Relaxed structures: MgPd4Au4

In MgPd4Au4, every Au atom was replaced by Cu, Zn, Ag or Pt. Each began in the structure of MgPd4Au4, and the atoms and the lattice relaxed within its symmetry.

MgPd4Au4 (I4/mmm), relaxed in PBEsol (VASP):
{"group": "I4/mmm", "cell": {"a": 8.361, "c": 4.044}, "sites": [["Au", "8h", 0.1668, 0.1668, 0.5], ["Mg", "2a", 0, 0, 0], ["Pd", "8i", 0, 0.3344, 0]]}

MgPd4Cu4 (I4/mmm), relaxed in PBEsol (VASP):
{"group": "I4/mmm", "cell": {"a": 7.935, "c": 3.813}, "sites": [["Cu", "8h", 0.1701, 0.1701, 0.5], ["Mg", "2a", 0, 0, 0], ["Pd", "8i", 0, 0.3243, 0]]}

MgPd4Zn4 (I4/mmm), relaxed in PBEsol (VASP):
{"group": "I4/mmm", "cell": {"a": 8.123, "c": 3.885}, "sites": [["Mg", "2a", 0, 0, 0], ["Pd", "8i", 0, 0.3213, 0], ["Zn", "8h", 0.1735, 0.1735, 0.5]]}

MgPd4Ag4 (I4/mmm), relaxed in PBEsol (VASP):
{"group": "I4/mmm", "cell": {"a": 8.335, "c": 4.036}, "sites": [["Ag", "8h", 0.1677, 0.1677, 0.5], ["Mg", "2a", 0, 0, 0], ["Pd", "8i", 0, 0.3347, 0]]}

MgPd4Pt4 (I4/mmm), relaxed in r2SCAN (VASP):
{"group": "I4/mmm", "cell": {"a": 8.283, "c": 3.971}, "sites": [["Mg", "2a", 0, 0, 0], ["Pd", "8i", 0, 0.3303, 0], ["Pt", "8h", 0.1649, 0.1649, 0.5]]}

MgPd4Pt4 (I4/mmm), relaxed in PBEsol (VASP):
{"group": "I4/mmm", "cell": {"a": 8.221, "c": 3.94}, "sites": [["Mg", "2a", 0, 0, 0], ["Pd", "8i", 0, 0.3309, 0], ["Pt", "8h", 0.1656, 0.1656, 0.5]]}

MgPd4Pt4 (I4/mmm), held on the lattice of MgPd4Au4, relaxed in r2SCAN (VASP):
{"group": "I4/mmm", "cell": {"a": 8.44, "c": 4.082}, "sites": [["Mg", "2a", 0, 0, 0], ["Pd", "8i", 0, 0.3295, 0], ["Pt", "8h", 0.165, 0.165, 0.5]]}

MgPd4Pt4 (I4/mmm), held on the lattice of MgPd4Au4, relaxed in PBEsol (VASP):
{"group": "I4/mmm", "cell": {"a": 8.36, "c": 4.044}, "sites": [["Mg", "2a", 0, 0, 0], ["Pd", "8i", 0, 0.3303, 0], ["Pt", "8h", 0.1661, 0.1661, 0.5]]}
